Relaxed structures: Ca2Ga6SiGe

In Ca2Ga6SiGe, every Ga atom was replaced by Zn or In. Each began in the structure of Ca2Ga6SiGe, and the atoms and the lattice relaxed within its symmetry.

Ca2Ga6SiGe (Amm2), relaxed in PBEsol (Quantum ESPRESSO):
{"group": "Amm2", "cell": {"a": 6.301, "b": 6.271, "c": 10.013}, "sites": [["Ca", "2a", 0, 0, 0.9998], ["Ca", "2b", 0.5, 0, 0.5033], ["Ga", "2a", 0, 0, 0.3747], ["Ga", "2b", 0.5, 0, 0.8791], ["Ga", "8f", 0.2551, 0.2463, 0.2479], ["Ge", "2a", 0, 0, 0.6194], ["Si", "2b", 0.5, 0, 0.1196]]}

Ca2Ga6SiGe (Amm2), relaxed in LDA (SIESTA):
{"group": "Amm2", "cell": {"a": 6.241, "b": 6.23, "c": 9.912}, "sites": [["Ca", "2a", 0, 0, 0.0003], ["Ca", "2b", 0.5, 0, 0.5039], ["Ga", "2a", 0, 0, 0.3738], ["Ga", "2b", 0.5, 0, 0.8788], ["Ga", "8f", 0.2551, 0.2464, 0.2481], ["Ge", "2a", 0, 0, 0.619], ["Si", "2b", 0.5, 0, 0.1194]]}

Ca2Zn6SiGe (Amm2), relaxed in PBEsol (Quantum ESPRESSO):
{"group": "Amm2", "cell": {"a": 5.706, "b": 5.76, "c": 10.777}, "sites": [["Ca", "2a", 0, 0, 0.9982], ["Ca", "2b", 0.5, 0, 0.4982], ["Ge", "2a", 0, 0, 0.3899], ["Si", "2b", 0.5, 0, 0.89], ["Zn", "2a", 0, 0, 0.6153], ["Zn", "2b", 0.5, 0, 0.1108], ["Zn", "8f", 0.255, 0.2481, 0.7525]]}

Ca2Zn6SiGe (Amm2), relaxed in LDA (SIESTA):
{"group": "Amm2", "cell": {"a": 5.613, "b": 5.667, "c": 10.684}, "sites": [["Ca", "2a", 0, 0, 0.9966], ["Ca", "2b", 0.5, 0, 0.4974], ["Ge", "2a", 0, 0, 0.392], ["Si", "2b", 0.5, 0, 0.8904], ["Zn", "2a", 0, 0, 0.617], ["Zn", "2b", 0.5, 0, 0.1109], ["Zn", "8f", 0.2546, 0.2493, 0.752]]}

Ca2In6SiGe (Amm2), unstable to distortion according to a learned potential, relaxed in PBEsol (Quantum ESPRESSO):
{"group": "Amm2", "cell": {"a": 6.905, "b": 6.794, "c": 11.018}, "sites": [["Ca", "2a", 0, 0, 0.0033], ["Ca", "2b", 0.5, 0, 0.4993], ["Ge", "2a", 0, 0, 0.6197], ["In", "2a", 0, 0, 0.3833], ["In", "2b", 0.5, 0, 0.8912], ["In", "8f", 0.2549, 0.2498, 0.7418], ["Si", "2b", 0.5, 0, 0.1236]]}

Ca2In6SiGe (Amm2), unstable to distortion according to a learned potential, relaxed in LDA (SIESTA):
{"group": "Amm2", "cell": {"a": 6.87, "b": 6.721, "c": 10.916}, "sites": [["Ca", "2a", 0, 0, 0.0032], ["Ca", "2b", 0.5, 0, 0.5004], ["Ge", "2a", 0, 0, 0.6196], ["In", "2a", 0, 0, 0.3826], ["In", "2b", 0.5, 0, 0.8906], ["In", "8f", 0.255, 0.2498, 0.742], ["Si", "2b", 0.5, 0, 0.1233]]}
